Relaxed structures: ZrVSiGe

Hydrostatic pressure was applied to ZrVSiGe. The atoms and the lattice relaxed at each pressure.

ZrVSiGe (Pmm2), at 2.5 GPa, relaxed in PBEsol (GPAW):
{"group": "Pmm2", "cell": {"a": 3.6, "b": 7.279, "c": 4.799}, "sites": [["Ge", "2h", 0.5, 0.2373, 0.9954], ["Si", "2g", 0, 0.2651, 0.611], ["V", "1a", 0, 0, 0.9645], ["V", "1d", 0.5, 0.5, 0.625], ["Zr", "1b", 0, 0.5, 0.1379], ["Zr", "1c", 0.5, 0, 0.4657]]}

ZrVSiGe (Pmm2), at 5 GPa, relaxed in PBEsol (GPAW):
{"group": "Pmm2", "cell": {"a": 3.587, "b": 7.244, "c": 4.764}, "sites": [["Ge", "2h", 0.5, 0.2375, 0.9962], ["Si", "2g", 0, 0.2648, 0.6101], ["V", "1a", 0, 0, 0.9662], ["V", "1d", 0.5, 0.5, 0.6237], ["Zr", "1b", 0, 0.5, 0.1371], ["Zr", "1c", 0.5, 0, 0.4663]]}

ZrVSiGe (Pmm2), at 7.5 GPa, relaxed in PBEsol (GPAW):
{"group": "Pmm2", "cell": {"a": 3.574, "b": 7.21, "c": 4.731}, "sites": [["Ge", "2h", 0.5, 0.2377, 0.9968], ["Si", "2g", 0, 0.2646, 0.6094], ["V", "1a", 0, 0, 0.9678], ["V", "1d", 0.5, 0.5, 0.6224], ["Zr", "1b", 0, 0.5, 0.1364], ["Zr", "1c", 0.5, 0, 0.4669]]}

ZrVSiGe (Pmm2), at 10 GPa, relaxed in PBEsol (GPAW):
{"group": "Pmm2", "cell": {"a": 3.563, "b": 7.178, "c": 4.701}, "sites": [["Ge", "2h", 0.5, 0.2379, 0.9975], ["Si", "2g", 0, 0.2643, 0.6086], ["V", "1a", 0, 0, 0.9694], ["V", "1d", 0.5, 0.5, 0.6212], ["Zr", "1b", 0, 0.5, 0.1357], ["Zr", "1c", 0.5, 0, 0.4675]]}
